Relaxed structures: TaB2

In TaB2, a fraction x of the Ta atoms was replaced by W. Every composition used one cell of 9 atoms with 3 of these sites, and the atoms and the lattice relaxed.

TaB2 (P6/mmm), relaxed in N12 (VASP):
{"group": "P6/mmm", "cell": {"a": 3.089, "c": 3.316}, "sites": [["B", "2d", "1/3", "2/3", 0.5], ["Ta", "1a", 0, 0, 0]]}

Ta2WB6 (R-3m), relaxed in N12 (VASP):
{"group": "R-3m", "cell": {"a": 5.311, "c": 9.989}, "sites": [["B", "18g", 0, 0.3351, 0.5], ["Ta", "6c", 0, 0, 0.3376], ["W", "3a", 0, 0, 0]]}

Ta2WB6 (R-3m), relaxed in r2SCAN+rVV10 (our DFT code):
{"group": "R-3m", "cell": {"a": 5.286, "c": 10.015}, "sites": [["B", "18g", 0, 0.3361, 0.5], ["Ta", "6c", 0, 0, 0.3414], ["W", "3a", 0, 0, 0]]}

Ta2WB6 (R-3m), relaxed in HSE06 (our DFT code):
{"group": "R-3m", "cell": {"a": 5.278, "c": 10.043}, "sites": [["B", "18g", 0, 0.3363, 0.5], ["Ta", "6c", 0, 0, 0.343], ["W", "3a", 0, 0, 0]]}

TaW2B6 (R-3m), relaxed in N12 (VASP):
{"group": "R-3m", "cell": {"a": 5.298, "c": 9.941}, "sites": [["B", "18f", 0, 0.3282, 0], ["Ta", "3b", 0, 0, 0.5], ["W", "6c", 0, 0, 0.1785]]}

TaW2B6 (R-3m), relaxed in r2SCAN+rVV10 (our DFT code):
{"group": "R-3m", "cell": {"a": 5.288, "c": 9.879}, "sites": [["B", "18f", 0, 0.3282, 0], ["Ta", "3b", 0, 0, 0.5], ["W", "6c", 0, 0, 0.1812]]}

TaW2B6 (R-3m), relaxed in HSE06 (our DFT code):
{"group": "R-3m", "cell": {"a": 5.284, "c": 9.875}, "sites": [["B", "18f", 0, 0.3281, 0], ["Ta", "3b", 0, 0, 0.5], ["W", "6c", 0, 0, 0.1818]]}

WB2 (P6/mmm), relaxed in N12 (VASP):
{"group": "P6/mmm", "cell": {"a": 3.011, "c": 3.372}, "sites": [["B", "2d", "1/3", "2/3", 0.5], ["W", "1a", 0, 0, 0]]}

WB2 (P6/mmm), relaxed in r2SCAN+rVV10 (our DFT code):
{"group": "P6/mmm", "cell": {"a": 2.998, "c": 3.355}, "sites": [["B", "2d", "1/3", "2/3", 0.5], ["W", "1a", 0, 0, 0]]}
